Tetragonal Mn2PtIn3 from first principles

Mn2PtIn3 was derived from Mn2NiAl3 (P4/mmm) by replacing Al by In, then replacing Ni by Pt.

Structure relaxed by r2SCAN in the program VASP. Also run on that structure: PBEsol+SOC (VASP). Relaxed separately: PBEsol (VASP) and the machine-learned potential MACE-MPA-0.

Computing times, on virtual CPUs of a shared Intel Xeon server
Method | k-points | One run
r2SCAN (VASP) | 12×12×4 | not given
r2SCAN (GPAW) | 12×12×4 | 5.9 min on 8 CPUs
PBEsol (VASP) | 12×12×4 | not given
PBEsol+SOC (VASP) | 12×12×4 | not given
LAK (VASP) | 12×12×4 | not given
MACE-MPA-0 | n/a | under 1 s on 1 CPU
PBEsol+DMFT (w2dynamics) | 14×14×4 | not given
One run is the wall time to compute the 6-atom cell from scratch, at fixed geometry with those k-points, plus any analysis of its bands, orbitals and charges, which differs between methods. DMFT's k-points and times are for primitive cells, which can have fewer atoms, and one run covers its bands and all the iterations of its loop.

r2SCAN tends to overstate a metal's moments. The formation energy's elemental references include antiferromagnetic fcc Mn. The density of states is a broadened average over interpolated bands, and can be 20% or more from the value at the Fermi level itself. Bulk Mn2PtIn3 was computed with parallel spins. At its relaxed geometry under PBEsol, one antiparallel start ends about 215 meV per magnetic atom higher, and no other order was tried. That test may not hold for r2SCAN, which finds much larger moments.

The crystal is tetragonal (P4/mmm). Its primitive cell in JSON:
{"lattice_angstrom": [[0.0, -2.1743, 2.1743], [0.0, 2.1743, 2.1743], [-11.5179, 0.0, 0.0]], "species": ["In", "In", "In", "Mn", "Mn", "Pt"], "fractional": [[0.5, 0.5, 0.5], [0.5, 0.5, 0.1612], [0.5, 0.5, 0.8388], [0.0, 0.0, 0.3285], [0.0, 0.0, 0.6715], [0.0, 0.0, 0.0]]}

At 0 K, MACE-MPA-0 finds no imaginary vibration in a supercell of 24 atoms.

Property | r2SCAN | PBEsol | PBEsol+SOC | MACE-MPA-0
Formation energy (eV/atom) | −0.149 | 0.029 | n/a | −0.003
Spin moment per atom (μB) | 1.20 | 0.94 | 1.09 | n/a
Volume per atom (Å³) | 18.15 | 16.77 | n/a | 17.91
Bulk modulus (GPa) | n/a | n/a | n/a | 76
Density of states at E_F (states/eV per atom) | 0.52 | 0.61 | 0.65 | n/a

It has no band gap in r2SCAN. Dynamical mean-field theory (PBEsol+DMFT in w2dynamics; U = 6 eV and J = 0.76 eV on Mn d) describes the paramagnet at 600 K. Such results depend on U and J. The paramagnet is a bad metal, in which d electrons of Mn scatter too strongly to form quasiparticles, so it has no mass enhancement. It has unscreened d moments of up to 3.5 μB.